Relaxed structures: ZrNbMn2

Films of ZrNbMn2 with (110) faces were cut to different thicknesses. Each has the bulk's composition, and bare surfaces. The in-plane lattice was held at the bulk's, and all atoms relaxed.

ZrNbMn2 (Fm-3m), spin-polarized, relaxed in PBEsol:
{"group": "Fm-3m", "cell": {"a": 6.164}, "sites": [["Mn", "8c", 0.25, 0.25, 0.25], ["Nb", "4b", 0, 0, 0.5], ["Zr", "4a", 0, 0, 0]]}

The (110) surface of ZrNbMn2 (Fm-3m), 4.4 Å film, spin-polarized, relaxed in r2SCAN:
8
Lattice="4.4045 0 0 0 6.2289 0 0 0 15.1794" pbc="T T F"
Zr 2.202 3.114 6.074
Nb 2.202 0 6.51
Mn 0 1.463 6.751
Mn 0 4.766 6.751
Mn 2.202 1.651 8.429
Mn 2.202 4.577 8.429
Nb 0 3.114 8.669
Zr 0 0 9.105

The (110) surface of ZrNbMn2 (Fm-3m), 4.4 Å film, spin-polarized, relaxed in PBEsol:
8
Lattice="4.3588 0 0 0 6.1643 0 0 0 15.1794" pbc="T T F"
Zr 2.179 3.082 6.187
Nb 2.179 0 6.588
Mn 0 1.434 6.807
Mn 0 4.73 6.807
Mn 2.179 1.648 8.372
Mn 2.179 4.516 8.372
Nb 0 3.082 8.592
Zr 0 0 8.993

The (110) surface of ZrNbMn2 (Fm-3m), 6.5 Å film, spin-polarized, relaxed in r2SCAN:
12
Lattice="4.4045 0 0 0 6.2289 0 0 0 17.3588" pbc="T T F"
Zr 2.202 3.114 6.09
Nb 2.202 0 6.372
Mn 0 1.551 6.543
Mn 0 4.678 6.543
Zr 0 0 8.679
Mn 2.202 1.647 8.679
Nb 0 3.114 8.679
Mn 2.202 4.582 8.679
Mn 0 1.551 10.816
Mn 0 4.678 10.816
Nb 2.202 0 10.987
Zr 2.202 3.114 11.269

The (110) surface of ZrNbMn2 (Fm-3m), 6.5 Å film, spin-polarized, relaxed in PBEsol:
12
Lattice="4.3588 0 0 0 6.1643 0 0 0 17.3588" pbc="T T F"
Zr 2.179 3.082 6.312
Nb 2.179 0 6.517
Mn 0 1.514 6.633
Mn 0 4.65 6.633
Zr 0 0 8.679
Mn 2.179 1.555 8.679
Nb 0 3.082 8.679
Mn 2.179 4.609 8.679
Mn 0 1.514 10.726
Mn 0 4.65 10.726
Nb 2.179 0 10.841
Zr 2.179 3.082 11.047

The (110) surface of ZrNbMn2 (Fm-3m), 8.7 Å film, spin-polarized, relaxed in r2SCAN:
16
Lattice="4.4045 0 0 0 6.2289 0 0 0 19.5383" pbc="T T F"
Zr 2.202 3.114 5.723
Nb 2.202 0 6.128
Mn 0 1.492 6.374
Mn 0 4.736 6.374
Mn 2.202 1.651 8.117
Mn 2.202 4.578 8.117
Nb 0 3.114 8.52
Zr 0 0 8.834
Zr 2.202 3.114 10.704
Nb 2.202 0 11.019
Mn 0 1.464 11.421
Mn 0 4.765 11.421
Mn 2.202 1.622 13.164
Mn 2.202 4.607 13.164
Nb 0 3.114 13.41
Zr 0 0 13.815

The (110) surface of ZrNbMn2 (Fm-3m), 8.7 Å film, spin-polarized, relaxed in PBEsol:
16
Lattice="4.3588 0 0 0 6.1643 0 0 0 19.5383" pbc="T T F"
Zr 2.179 3.082 6.283
Nb 2.179 0 6.581
Mn 0 1.484 6.643
Mn 0 4.68 6.643
Mn 2.179 1.544 8.599
Nb 0 3.082 8.586
Mn 2.179 4.62 8.599
Zr 0 0 8.784
Zr 2.179 3.082 10.754
Mn 0 1.538 10.939
Mn 0 4.626 10.939
Nb 2.179 0 10.952
Mn 2.179 1.598 12.895
Mn 2.179 4.567 12.895
Nb 0 3.082 12.957
Zr 0 0 13.255
